Relaxed structures: Cs3GaP2

In Cs3GaP2, one Ga atom in 8 (site 1 of 2) was replaced by Si, Cd or Hg. All runs used one cell of 48 atoms, in which the atoms and the lattice relaxed.

Cs3GaP2 (P21/c), relaxed in r2SCAN:
{"group": "P2_1/c", "cell": {"a": 11.232, "b": 8.745, "c": 19.067, "beta": 99.64}, "sites": [["Cs", "4e", 0.0806, 0.552, 0.7428], ["Cs", "4e", 0.1527, 0.0271, 0.4681], ["Cs", "4e", 0.2609, 0.5923, 0.4229], ["Cs", "4e", 0.2897, 0.6214, 0.1609], ["Cs", "4e", 0.3611, 0.2416, 0.7913], ["Cs", "4e", 0.3772, 0.074, 0.1102], ["Ga", "4e", 0.0459, 0.1173, 0.0558], ["Ga", "4e", 0.4623, 0.5544, 0.9246], ["P", "4e", 0.0472, 0.6518, 0.5632], ["P", "4e", 0.1044, 0.2073, 0.6398], ["P", "4e", 0.4028, 0.6384, 0.8123], ["P", "4e", 0.4944, 0.198, 0.4694]]}

Cs3GaP2 (P21/c), relaxed in PBEsol:
{"group": "P2_1/c", "cell": {"a": 11.03, "b": 8.595, "c": 18.778, "beta": 99.43}, "sites": [["Cs", "4e", 0.0806, 0.5517, 0.742], ["Cs", "4e", 0.1523, 0.027, 0.4683], ["Cs", "4e", 0.2617, 0.592, 0.4231], ["Cs", "4e", 0.2905, 0.6218, 0.1608], ["Cs", "4e", 0.3623, 0.2429, 0.7914], ["Cs", "4e", 0.3777, 0.0749, 0.1103], ["Ga", "4e", 0.0466, 0.1183, 0.0563], ["Ga", "4e", 0.4617, 0.5547, 0.924], ["P", "4e", 0.0483, 0.6553, 0.564], ["P", "4e", 0.1065, 0.2031, 0.6414], ["P", "4e", 0.4012, 0.6403, 0.81], ["P", "4e", 0.4937, 0.2021, 0.469]]}

Si substituting for Ga (site 1 of 2) in Cs3GaP2 (P21/c), 1 in 8, spin-polarized, relaxed in r2SCAN:
48
Lattice="-0.0281 -8.7544 0.0036 -11.2217 -0.0361 -0.0592 3.3267 0.0191 -18.7394" pbc="T T T"
P -2.362 -6.107 -18.195
Cs 1.469 -4.605 -18.139
Ga -7.592 -1.048 -17.738
P -7.615 -7.447 -17.597
Ga -2.146 -3.896 -17.364
Cs 0.102 -0.786 -17.326
Cs -4.058 -0.65 -16.69
P -7.222 -2.583 -16.154
Cs -5.205 -5.454 -15.755
P -1.833 -3.155 -15.256
Cs -1.466 -6.621 -14.814
Cs -7.827 -8.314 -14.235
Cs 1.538 -3.923 -13.919
Cs -4.813 -2.292 -13.294
P -4.443 -7.577 -12.915
Cs -1.051 -1.084 -12.412
P 0.905 -6.941 -11.989
Cs -2.298 -5.036 -11.358
Ga -4.128 -8.301 -10.8
Cs -6.454 -5.191 -10.835
P 1.346 -3.049 -10.511
Ga 1.268 -5.396 -10.424
P -3.823 -1.74 -9.952
Cs -7.676 -0.309 -10.04
Cs -0.193 -8.466 -8.817
P -4.043 -7.041 -8.809
Si -8.912 -3.408 -8.539
P -9.248 -5.638 -8.253
Ga -3.758 -0.482 -7.96
Cs -1.205 -3.443 -7.853
Cs -5.577 -3.75 -7.369
P -8.974 -1.945 -6.919
Cs -6.883 -7.739 -6.4
P -3.502 -1.178 -5.829
Cs -3.11 -6.45 -5.497
Cs -9.511 -4.851 -4.861
Cs -0.129 -0.441 -4.536
Cs -6.534 -2.167 -3.993
P -6.141 -5.618 -3.563
Cs -2.753 -3.319 -3.018
P -0.736 -6.193 -2.622
Cs -3.908 -8.125 -2.126
Cs -8.067 -7.982 -1.473
Ga -5.83 -4.877 -1.453
P -0.339 -1.328 -1.184
Ga -0.367 -7.728 -1.038
Cs -9.435 -4.177 -0.631
P -5.617 -2.664 -0.623

Si substituting for Ga (site 1 of 2) in Cs3GaP2 (P21/c), 1 in 8, spin-polarized, relaxed in PBEsol:
48
Lattice="-0.0342 -8.6062 0.0042 -11.0166 -0.044 -0.0717 3.2436 0.0226 -18.47" pbc="T T T"
P -2.336 -6.04 -17.93
Cs 1.424 -4.525 -17.882
Ga -7.467 -1.045 -17.486
P -7.478 -7.299 -17.346
Ga -2.125 -3.828 -17.11
Cs 0.07 -0.77 -17.085
Cs -3.999 -0.643 -16.455
P -7.097 -2.579 -15.901
Cs -5.123 -5.364 -15.537
P -1.809 -3.083 -15.002
Cs -1.472 -6.494 -14.605
Cs -7.705 -8.177 -14.061
Cs 1.491 -3.851 -13.702
Cs -4.729 -2.244 -13.113
P -4.395 -7.434 -12.781
Cs -1.056 -1.066 -12.234
P 0.849 -6.854 -11.845
Cs -2.291 -4.961 -11.206
Ga -4.082 -8.161 -10.666
Cs -6.357 -5.104 -10.69
P 1.315 -2.96 -10.373
Ga 1.211 -5.306 -10.282
Cs -7.553 -0.299 -9.899
P -3.775 -1.75 -9.826
Cs -0.207 -8.314 -8.696
P -3.989 -6.892 -8.683
Si -8.759 -3.346 -8.417
P -9.088 -5.568 -8.128
Ga -3.699 -0.481 -7.842
Cs -1.192 -3.381 -7.746
Cs -5.473 -3.686 -7.277
P -8.792 -1.879 -6.803
Cs -6.766 -7.613 -6.31
P -3.44 -1.179 -5.711
Cs -3.078 -6.358 -5.424
Cs -9.349 -4.768 -4.811
Cs -0.138 -0.436 -4.453
Cs -6.402 -2.152 -3.947
P -6.047 -5.548 -3.559
Cs -2.717 -3.267 -2.978
P -0.746 -6.059 -2.617
Cs -3.846 -7.987 -2.102
Cs -7.912 -7.863 -1.46
Ga -5.732 -4.804 -1.451
P -0.349 -1.34 -1.18
Ga -0.37 -7.594 -1.033
Cs -9.269 -4.121 -0.629
P -5.523 -2.59 -0.63

Cd substituting for Ga (site 1 of 2) in Cs3GaP2 (P21/c), 1 in 8, relaxed in r2SCAN:
48
Lattice="-0.0548 -8.6952 -0.0365 -11.3069 -0.0708 -0.0822 3.3139 -0.0576 -18.883" pbc="T T T"
P -2.418 -6.17 -18.373
Cs 1.453 -4.611 -18.311
Ga -7.711 -1.128 -17.881
P -7.669 -7.471 -17.812
Ga -2.205 -3.968 -17.517
Cs 0.052 -0.868 -17.428
Cs -4.149 -0.742 -16.884
P -7.32 -2.662 -16.302
Cs -5.287 -5.491 -15.927
P -1.919 -3.239 -15.399
Cs -1.569 -6.711 -15
Cs -7.938 -8.336 -14.429
Cs 1.499 -4.038 -14.11
Cs -4.91 -2.323 -13.439
P -4.574 -7.547 -13.047
Cs -1.144 -1.189 -12.519
P 0.826 -7.042 -12.167
Cs -2.287 -5.077 -11.616
Ga -4.231 -8.279 -10.94
Cs -6.485 -5.171 -10.934
P 1.304 -3.179 -10.756
Ga 1.268 -5.524 -10.584
Cs -7.83 -0.296 -10.173
P -3.99 -1.794 -10.068
P -4.013 -7.02 -8.951
Cs -0.259 -8.561 -8.908
P -9.388 -5.889 -8.436
Cd -9.294 -3.296 -8.407
Cs -1.553 -3.677 -8.098
Ga -3.788 -0.536 -8.078
Cs -5.713 -3.712 -7.399
P -8.842 -1.714 -6.654
Cs -6.831 -7.606 -6.513
P -3.463 -1.277 -5.973
Cs -3.109 -6.507 -5.561
Cs -9.525 -4.916 -4.949
Cs -0.156 -0.501 -4.511
Cs -6.461 -2.08 -3.988
P -6.121 -5.573 -3.6
Cs -2.774 -3.325 -3.073
P -0.705 -6.13 -2.668
Cs -3.914 -8.06 -2.105
Cs -8.151 -7.921 -1.579
Ga -5.856 -4.844 -1.479
Ga -0.379 -7.661 -1.067
P -0.454 -1.315 -1.125
Cs -9.512 -4.149 -0.681
P -5.649 -2.643 -0.621

Cd substituting for Ga (site 1 of 2) in Cs3GaP2 (P21/c), 1 in 8, relaxed in PBEsol:
48
Lattice="-0.0623 -8.526 -0.0369 -11.1118 -0.0803 -0.0959 3.2318 -0.055 -18.6111" pbc="T T T"
P -2.395 -6.092 -18.109
Cs 1.405 -4.516 -18.047
P -7.528 -7.302 -17.57
Ga -7.602 -1.124 -17.626
Ga -2.188 -3.889 -17.263
Cs 0.007 -0.839 -17.19
Cs -4.103 -0.733 -16.645
P -7.205 -2.653 -16.043
Cs -5.203 -5.387 -15.71
P -1.9 -3.158 -15.145
Cs -1.575 -6.572 -14.79
Cs -7.818 -8.168 -14.258
Cs 1.445 -3.942 -13.883
Cs -4.828 -2.27 -13.254
P -4.525 -7.381 -12.908
Cs -1.157 -1.17 -12.337
P 0.777 -6.939 -12.029
Cs -2.27 -4.985 -11.459
Ga -4.183 -8.116 -10.8
Cs -6.384 -5.06 -10.78
P 1.249 -3.085 -10.599
Ga 1.223 -5.428 -10.441
Cs -7.715 -0.297 -10.047
P -3.946 -1.802 -9.939
Cs -0.261 -8.403 -8.783
P -3.943 -6.848 -8.822
P -9.228 -5.809 -8.314
Cd -9.146 -3.238 -8.288
Cs -1.555 -3.629 -7.993
Ga -3.725 -0.534 -7.957
Cs -5.621 -3.642 -7.296
P -8.684 -1.657 -6.555
Cs -6.714 -7.461 -6.439
P -3.408 -1.279 -5.85
Cs -3.083 -6.396 -5.488
Cs -9.371 -4.83 -4.901
Cs -0.162 -0.509 -4.43
Cs -6.354 -2.055 -3.946
P -6.037 -5.49 -3.599
Cs -2.754 -3.269 -3.032
P -0.715 -5.982 -2.67
Cs -3.858 -7.907 -2.09
Cs -8.001 -7.785 -1.561
Ga -5.771 -4.758 -1.478
Ga -0.384 -7.509 -1.067
P -0.489 -1.329 -1.113
Cs -9.364 -4.09 -0.681
P -5.571 -2.555 -0.63

Hg substituting for Ga (site 1 of 2) in Cs3GaP2 (P21/c), 1 in 8, relaxed in r2SCAN:
48
Lattice="-0.0703 -8.695 -0.0402 -11.3067 -0.0898 -0.0808 3.3164 -0.0595 -18.8873" pbc="T T T"
P -2.421 -6.182 -18.378
Cs 1.451 -4.618 -18.316
Ga -7.715 -1.148 -17.885
P -7.65 -7.492 -17.832
Ga -2.21 -3.981 -17.52
Cs 0.046 -0.881 -17.425
Cs -4.159 -0.755 -16.887
P -7.34 -2.679 -16.299
Cs -5.294 -5.497 -15.931
P -1.93 -3.253 -15.4
Cs -1.59 -6.728 -15.001
Cs -7.954 -8.337 -14.447
Cs 1.484 -4.035 -14.102
Cs -4.919 -2.334 -13.44
P -4.602 -7.557 -13.047
Cs -1.15 -1.209 -12.512
P 0.796 -7.068 -12.183
Cs -2.314 -5.094 -11.619
Ga -4.25 -8.29 -10.942
Cs -6.509 -5.174 -10.921
P 1.302 -3.214 -10.739
Ga 1.249 -5.556 -10.606
Cs -7.83 -0.326 -10.196
P -3.994 -1.806 -10.069
P -4.019 -7.033 -8.954
Cs -0.272 -8.563 -8.91
P -9.398 -5.88 -8.454
Hg -9.292 -3.256 -8.39
Cs -1.533 -3.698 -8.11
Ga -3.782 -0.551 -8.079
Cs -5.721 -3.716 -7.407
P -8.827 -1.705 -6.65
Cs -6.829 -7.604 -6.527
P -3.455 -1.293 -5.974
Cs -3.116 -6.515 -5.567
Cs -9.528 -4.934 -4.968
Cs -0.164 -0.511 -4.504
Cs -6.447 -2.088 -3.985
P -6.128 -5.58 -3.602
Cs -2.777 -3.34 -3.073
P -0.702 -6.136 -2.682
Cs -3.916 -8.066 -2.104
Cs -8.151 -7.932 -1.582
Ga -5.862 -4.852 -1.479
Ga -0.383 -7.663 -1.077
P -0.475 -1.316 -1.12
Cs -9.52 -4.167 -0.685
P -5.655 -2.652 -0.619

Hg substituting for Ga (site 1 of 2) in Cs3GaP2 (P21/c), 1 in 8, relaxed in PBEsol:
48
Lattice="-0.0774 -8.5246 -0.0401 -11.1176 -0.0987 -0.0933 3.2381 -0.056 -18.6174" pbc="T T T"
P -2.394 -6.101 -18.115
Cs 1.408 -4.524 -18.047
P -7.497 -7.322 -17.595
Ga -7.609 -1.142 -17.63
Ga -2.192 -3.898 -17.267
Cs -0.001 -0.851 -17.189
Cs -4.115 -0.742 -16.648
P -7.228 -2.667 -16.038
Cs -5.207 -5.388 -15.715
P -1.91 -3.167 -15.148
Cs -1.593 -6.584 -14.793
Cs -7.833 -8.162 -14.277
Cs 1.43 -3.925 -13.871
Cs -4.837 -2.278 -13.255
P -4.549 -7.387 -12.91
Cs -1.162 -1.185 -12.331
P 0.753 -6.959 -12.053
Cs -2.295 -5 -11.465
Ga -4.202 -8.124 -10.804
Cs -6.412 -5.063 -10.772
P 1.247 -3.115 -10.579
Ga 1.207 -5.454 -10.467
Cs -7.722 -0.324 -10.066
P -3.953 -1.812 -9.941
Cs -0.276 -8.398 -8.786
P -3.949 -6.859 -8.825
P -9.242 -5.799 -8.334
Hg -9.149 -3.208 -8.262
Cs -1.537 -3.647 -8.006
Ga -3.72 -0.548 -7.959
Cs -5.627 -3.647 -7.304
Cs -6.714 -7.459 -6.453
P -8.673 -1.647 -6.548
P -3.403 -1.294 -5.853
Cs -3.091 -6.405 -5.493
Cs -9.374 -4.864 -4.918
Cs -0.172 -0.527 -4.421
Cs -6.345 -2.065 -3.943
P -6.043 -5.497 -3.6
Cs -2.761 -3.287 -3.03
P -0.712 -5.99 -2.685
Cs -3.86 -7.914 -2.088
Cs -8.001 -7.797 -1.563
Ga -5.78 -4.766 -1.477
Ga -0.385 -7.512 -1.076
P -0.522 -1.33 -1.102
Cs -9.38 -4.107 -0.688
P -5.584 -2.564 -0.628
